Relaxed structures: HfZr2N3

One point defect at a time was put into HfZr2N3: Hf-on-Zr antisite; Hf vacancy. The perfect cell has 30 atoms. Its lattice was held, and the atoms relaxed.

A neutral Hf-on-Zr antisite in HfZr2N3 (I4/mmm), 30-atom cell, relaxed in PBE (Quantum ESPRESSO):
{"group": "I4", "cell": {"a": 7.237, "c": 13.739}, "sites": [["Hf", "2a", 0, 0, 0.0691], ["Hf", "2a", 0, 0, 0.3994], ["Hf", "8c", 0.1004, 0.6995, 0.8998], ["N", "2a", 0, 0, 0.2346], ["N", "2a", 0, 0, 0.5622], ["N", "2a", 0, 0, 0.9019], ["N", "8c", 0.0987, 0.7049, 0.0626], ["N", "8c", 0.0999, 0.7, 0.4001], ["N", "8c", 0.1002, 0.7003, 0.7375], ["Zr", "2a", 0, 0, 0.7305], ["Zr", "8c", 0.098, 0.7006, 0.5697], ["Zr", "8c", 0.1002, 0.6995, 0.2307]]}

A neutral Hf vacancy in HfZr2N3 (I4/mmm), 30-atom cell, relaxed in PBE (Quantum ESPRESSO):
{"group": "I4/m", "cell": {"a": 7.237, "c": 13.739}, "sites": [["Hf", "8h", 0.1181, 0.6933, 0.5], ["N", "2b", 0, 0, 0.5], ["N", "4e", 0, 0, 0.1724], ["N", "8h", 0.1034, 0.6831, 0], ["N", "16i", 0.0994, 0.7015, 0.3365], ["Zr", "4e", 0, 0, 0.3379], ["Zr", "16i", 0.0968, 0.7057, 0.1663]]}
